Relaxed structures: TiW2MoS8

A uniaxial stress strained TiW2MoS8 along [11-20]. Positive strain is tensile. The atoms and the rest of the lattice relaxed, so that the only stress is the imposed one.

TiW2MoS8 (P3m1), relaxed in optB88-vdW (CP2K):
{"group": "P3m1", "cell": {"a": 3.223, "c": 24.658}, "sites": [["Mo", "1b", "1/3", "2/3", 0.1242], ["S", "1a", 0, 0, 0.0608], ["S", "1a", 0, 0, 0.1874], ["S", "1a", 0, 0, 0.5623], ["S", "1a", 0, 0, 0.6891], ["S", "1b", "1/3", "2/3", 0.3111], ["S", "1b", "1/3", "2/3", 0.4379], ["S", "1b", "1/3", "2/3", 0.8134], ["S", "1b", "1/3", "2/3", 0.938], ["Ti", "1a", 0, 0, 0.8757], ["W", "1a", 0, 0, 0.3745], ["W", "1b", "1/3", "2/3", 0.6257]]}

TiW2MoS8 (P3m1), -3% uniaxial strain along [11-20], relaxed in PBE+D3(BJ) (VASP):
{"group": "Cm", "cell": {"a": 5.554, "b": 3.087, "c": 24.071, "beta": 90.01}, "sites": [["Mo", "2a", 0.4992, 0.5, 0.124], ["S", "2a", 0.0034, 0, 0.3092], ["S", "2a", 0.0035, 0, 0.4402], ["S", "2a", 0.0036, 0, 0.8111], ["S", "2a", 0.0037, 0, 0.9395], ["S", "2a", 0.3303, 0, 0.059], ["S", "2a", 0.3303, 0, 0.189], ["S", "2a", 0.3305, 0, 0.5605], ["S", "2a", 0.3306, 0, 0.6914], ["Ti", "2a", 0.3309, 0, 0.8754], ["W", "2a", 0.3345, 0, 0.3747], ["W", "2a", 0.4995, 0.5, 0.6259]]}

TiW2MoS8 (P3m1), -3% uniaxial strain along [11-20], relaxed in optB88-vdW (CP2K):
{"group": "Cm", "cell": {"a": 5.628, "b": 3.126, "c": 24.767, "beta": 90.0}, "sites": [["Mo", "2a", 0.4988, 0.5, 0.8758], ["S", "2a", 0.0034, 0, 0.1867], ["S", "2a", 0.0034, 0, 0.062], ["S", "2a", 0.0041, 0, 0.5619], ["S", "2a", 0.0041, 0, 0.689], ["S", "2a", 0.33, 0, 0.8124], ["S", "2a", 0.3301, 0, 0.9393], ["S", "2a", 0.3302, 0, 0.3108], ["S", "2a", 0.3302, 0, 0.4379], ["Ti", "2a", 0.3312, 0, 0.1243], ["W", "2a", 0.3354, 0, 0.6255], ["W", "2a", 0.499, 0.5, 0.3744]]}

TiW2MoS8 (P3m1), -1.5% uniaxial strain along [11-20], relaxed in PBE+D3(BJ) (VASP):
{"group": "Cm", "cell": {"a": 5.534, "b": 3.135, "c": 24.028, "beta": 90.0}, "sites": [["Mo", "2a", 0.4999, 0.5, 0.8761], ["S", "2a", 0.0015, 0, 0.1887], ["S", "2a", 0.0016, 0, 0.0605], ["S", "2a", 0.0016, 0, 0.56], ["S", "2a", 0.0016, 0, 0.6907], ["S", "2a", 0.3321, 0, 0.3086], ["S", "2a", 0.3321, 0, 0.4393], ["S", "2a", 0.3321, 0, 0.8113], ["S", "2a", 0.3321, 0, 0.941], ["Ti", "2a", 0.3318, 0, 0.1246], ["W", "2a", 0.3338, 0, 0.6253], ["W", "2a", 0.4999, 0.5, 0.374]]}

TiW2MoS8 (P3m1), -1.5% uniaxial strain along [11-20], relaxed in optB88-vdW (CP2K):
{"group": "Cm", "cell": {"a": 5.606, "b": 3.175, "c": 24.714, "beta": 90.0}, "sites": [["Mo", "2a", 0.4994, 0.5, 0.8758], ["S", "2a", 0.0018, 0, 0.1866], ["S", "2a", 0.0018, 0, 0.062], ["S", "2a", 0.0021, 0, 0.562], ["S", "2a", 0.0022, 0, 0.689], ["S", "2a", 0.3316, 0, 0.8125], ["S", "2a", 0.3317, 0, 0.9392], ["S", "2a", 0.3317, 0, 0.3109], ["S", "2a", 0.3317, 0, 0.4378], ["Ti", "2a", 0.3322, 0, 0.1243], ["W", "2a", 0.3344, 0, 0.6255], ["W", "2a", 0.4994, 0.5, 0.3744]]}

TiW2MoS8 (P3m1), +1.5% uniaxial strain along [11-20], relaxed in PBE+D3(BJ) (VASP):
{"group": "Cm", "cell": {"a": 5.491, "b": 3.23, "c": 23.942, "beta": 90.0}, "sites": [["Mo", "2a", 0.4998, 0.5, 0.8761], ["S", "2a", 0.0016, 0, 0.1885], ["S", "2a", 0.0016, 0, 0.0607], ["S", "2a", 0.0017, 0, 0.5603], ["S", "2a", 0.0017, 0, 0.6904], ["S", "2a", 0.1652, 0.5, 0.3089], ["S", "2a", 0.1652, 0.5, 0.4389], ["S", "2a", 0.1653, 0.5, 0.8116], ["S", "2a", 0.1654, 0.5, 0.9408], ["Ti", "2a", 0.1655, 0.5, 0.1246], ["W", "2a", 0.1672, 0.5, 0.6253], ["W", "2a", 0.4997, 0.5, 0.3739]]}

TiW2MoS8 (P3m1), +1.5% uniaxial strain along [11-20], relaxed in optB88-vdW (CP2K):
{"group": "Cm", "cell": {"a": 5.559, "b": 3.271, "c": 24.6, "beta": 90.0}, "sites": [["Mo", "2a", 0.4992, 0.5, 0.8759], ["S", "2a", 0.0019, 0, 0.1866], ["S", "2a", 0.0019, 0, 0.0621], ["S", "2a", 0.0025, 0, 0.5622], ["S", "2a", 0.0025, 0, 0.6888], ["S", "2a", 0.1646, 0.5, 0.311], ["S", "2a", 0.1647, 0.5, 0.4376], ["S", "2a", 0.1647, 0.5, 0.8127], ["S", "2a", 0.1648, 0.5, 0.9391], ["Ti", "2a", 0.166, 0.5, 0.1243], ["W", "2a", 0.1681, 0.5, 0.6255], ["W", "2a", 0.4991, 0.5, 0.3743]]}

TiW2MoS8 (P3m1), +3% uniaxial strain along [11-20], relaxed in PBE+D3(BJ) (VASP):
{"group": "Cm", "cell": {"a": 5.468, "b": 3.278, "c": 23.897, "beta": 90.01}, "sites": [["Mo", "2a", 0.4985, 0.5, 0.8762], ["S", "2a", 0.0041, 0, 0.5604], ["S", "2a", 0.0041, 0, 0.6903], ["S", "2a", 0.0047, 0, 0.0608], ["S", "2a", 0.0048, 0, 0.1885], ["S", "2a", 0.1625, 0.5, 0.309], ["S", "2a", 0.1626, 0.5, 0.4387], ["S", "2a", 0.1628, 0.5, 0.8117], ["S", "2a", 0.1629, 0.5, 0.9407], ["Ti", "2a", 0.1663, 0.5, 0.1246], ["W", "2a", 0.1684, 0.5, 0.6253], ["W", "2a", 0.4983, 0.5, 0.3739]]}

TiW2MoS8 (P3m1), +3% uniaxial strain along [11-20], relaxed in optB88-vdW (CP2K):
{"group": "Cm", "cell": {"a": 5.534, "b": 3.32, "c": 24.574, "beta": 90.01}, "sites": [["Mo", "2a", 0.4969, 0.5, 0.124], ["S", "2a", 0.0037, 0, 0.3107], ["S", "2a", 0.0038, 0, 0.437], ["S", "2a", 0.0069, 0, 0.8137], ["S", "2a", 0.0069, 0, 0.938], ["S", "2a", 0.1614, 0.5, 0.187], ["S", "2a", 0.1614, 0.5, 0.0609], ["S", "2a", 0.162, 0.5, 0.5632], ["S", "2a", 0.1621, 0.5, 0.6895], ["Ti", "2a", 0.1691, 0.5, 0.8759], ["W", "2a", 0.1682, 0.5, 0.3738], ["W", "2a", 0.4976, 0.5, 0.6264]]}

TiW2MoS8 (P3m1), +3% uniaxial strain along [11-20], other dimensions held, relaxed in PBE+D3(BJ) (VASP):
{"group": "Cm", "cell": {"a": 5.512, "b": 3.278, "c": 23.986, "beta": 90.0}, "sites": [["Mo", "2a", 0.4988, 0.5, 0.1239], ["S", "2a", 0.0032, 0, 0.3101], ["S", "2a", 0.0032, 0, 0.4392], ["S", "2a", 0.0035, 0, 0.9389], ["S", "2a", 0.0035, 0, 0.8119], ["S", "2a", 0.1635, 0.5, 0.5616], ["S", "2a", 0.1635, 0.5, 0.6906], ["S", "2a", 0.1637, 0.5, 0.1879], ["S", "2a", 0.1638, 0.5, 0.0597], ["Ti", "2a", 0.1663, 0.5, 0.8754], ["W", "2a", 0.1681, 0.5, 0.3747], ["W", "2a", 0.4987, 0.5, 0.6261]]}

TiW2MoS8 (P3m1), +3% uniaxial strain along [11-20], other dimensions held, relaxed in optB88-vdW (CP2K):
{"group": "Cm", "cell": {"a": 5.582, "b": 3.32, "c": 24.657, "beta": 90.0}, "sites": [["Mo", "2a", 0.498, 0.5, 0.1241], ["S", "2a", 0.0032, 0, 0.3116], ["S", "2a", 0.0032, 0, 0.4372], ["S", "2a", 0.0043, 0, 0.8139], ["S", "2a", 0.0044, 0, 0.9376], ["S", "2a", 0.163, 0.5, 0.1868], ["S", "2a", 0.1631, 0.5, 0.0613], ["S", "2a", 0.1633, 0.5, 0.5629], ["S", "2a", 0.1633, 0.5, 0.6885], ["Ti", "2a", 0.1676, 0.5, 0.8758], ["W", "2a", 0.1683, 0.5, 0.3744], ["W", "2a", 0.4983, 0.5, 0.6257]]}
